Relaxed structures: LaScO3

In LaScO3, one La atom in 8 was replaced by Sr or Bi. All runs used one cell of 40 atoms, in which the atoms and the lattice relaxed.

Sr substituting for La in LaScO3 (Pnma), 1 in 8, relaxed in PBEsol:
40
Lattice="-5.7604 0 -5.6379 5.7669 0 -5.6445 -0.0032 -8.0486 5.6412" pbc="T T T"
O -0.193 -2.011 -9.026
O 1.705 -0.423 -7.304
O -1.165 -3.597 -6.782
O -1.195 -0.463 -6.819
La 0.283 -2.021 -5.708
La -0.243 -6.036 -5.563
Sc -2.881 -4.031 -5.631
O -3.058 -2.014 -5.092
O 2.705 -2.01 -5.096
O 1.168 -7.668 -4.51
O 1.168 -4.405 -4.51
O -1.697 -7.613 -3.972
O -1.697 -4.46 -3.972
O 4.01 -4.387 -3.924
O -0.196 -2.013 -3.384
La -3.162 -6.036 -2.89
La 2.62 -6.036 -2.888
Sc 0 -8.04 -2.815
Sc 0 -4.032 -2.815
La -2.613 -2.003 -2.757
La 3.151 -2.021 -2.761
O 0.232 -6.036 -2.362
O -4.072 -3.578 -1.652
O 1.702 -3.601 -1.663
O 1.692 -0.447 -1.656
O -1.198 -3.562 -1.177
O -1.168 -0.428 -1.14
O -2.76 -6.036 -0.555
O 3.103 -6.036 -0.567
La 0.28 -2.003 -0.067
Sc -2.862 -8.039 -0.004
Sc 2.88 -8.042 0.007
Sc -2.862 -4.034 -0.004
Sr -0.248 -6.036 0.05
O 1.224 -7.664 1.199
O 1.224 -4.409 1.199
O -1.757 -7.686 1.721
Sc -0.004 -8.045 2.806
Sc -0.004 -4.028 2.806
O 0.183 -6.036 3.383

Bi substituting for La in LaScO3 (Pnma), 1 in 8, relaxed in PBEsol:
40
Lattice="-5.7652 0 -5.6189 5.7789 0 -5.633 -0.0069 -8.0397 5.626" pbc="T T T"
O -0.158 -2.01 -9
Sc 0.015 -0.009 -8.425
O 1.724 -0.445 -7.294
O -1.15 -3.606 -6.763
O -1.191 -0.473 -6.787
La 0.289 -2.017 -5.7
La -0.237 -6.03 -5.58
O -3.089 -2.025 -5.067
O 2.683 -1.995 -5.074
O 1.171 -7.607 -4.466
O 1.171 -4.453 -4.466
O -1.712 -7.605 -3.942
O -1.712 -4.454 -3.942
O 4.01 -4.364 -3.908
O -0.165 -2.01 -3.374
La -3.151 -6.03 -2.859
La 2.637 -6.03 -2.897
Sc 0.008 -4.011 -2.799
Sc 5.763 -4.023 -2.828
La -2.611 -2.005 -2.752
La 3.161 -2.015 -2.759
O 0.241 -6.03 -2.148
O -4.059 -3.614 -1.681
O 1.717 -3.575 -1.668
O 1.713 -0.406 -1.688
O -1.198 -3.547 -1.161
O -1.157 -0.414 -1.137
O 3.119 -6.03 -0.58
O -2.766 -6.03 -0.54
La 0.282 -2.003 -0.074
Sc -2.868 -8.034 0.001
Sc 2.905 -8.033 -0.021
Sc -2.868 -4.025 0.001
Sc 2.905 -4.027 -0.021
Bi -0.201 -6.03 0.078
O 1.143 -7.575 1.083
O 1.143 -4.485 1.083
O -1.769 -7.695 1.725
Sc -0.016 -8.037 2.805
O 0.174 -6.03 3.348
